Relaxed structures: BiB3O6

In BiB3O6, a fraction x of the B atoms was replaced by Al. Every composition used one cell of 10 atoms with 3 of these sites, and the atoms and the lattice relaxed.

BiB3O6 (C2), relaxed in PBEsol (VASP):
{"group": "C2", "cell": {"a": 7.02, "b": 5.21, "c": 6.565, "beta": 105.16}, "sites": [["B", "2b", 0, 0.715, 0.5], ["B", "4c", 0.2498, 0.056, 0.695], ["Bi", "2a", 0, 0.9878, 0], ["O", "4c", 0.0919, 0.8853, 0.6833], ["O", "4c", 0.1509, 0.5535, 0.4544], ["O", "4c", 0.2124, 0.6963, 0.1215]]}

BiAl2BO6 (C2), relaxed in LDA (CP2K):
{"group": "C2", "cell": {"a": 7.829, "b": 4.32, "c": 7.073, "beta": 103.57}, "sites": [["Al", "4c", 0.2117, 0.1437, 0.6477], ["B", "2b", 0, 0.6805, 0.5], ["Bi", "2a", 0, 0.0163, 0], ["O", "4c", 0.0434, 0.8854, 0.6684], ["O", "4c", 0.1485, 0.4722, 0.4901], ["O", "4c", 0.1973, 0.6929, 0.1113]]}

BiAl3O6 (C2), relaxed in LDA (CP2K):
{"group": "C2", "cell": {"a": 8.999, "b": 4.4, "c": 6.883, "beta": 102.8}, "sites": [["Al", "2b", 0, 0.6657, 0.5], ["Al", "4c", 0.2244, 0.1321, 0.6577], ["Bi", "2a", 0, 0.0225, 0], ["O", "4c", 0.0702, 0.9186, 0.693], ["O", "4c", 0.1591, 0.4385, 0.4857], ["O", "4c", 0.1671, 0.7092, 0.1142]]}
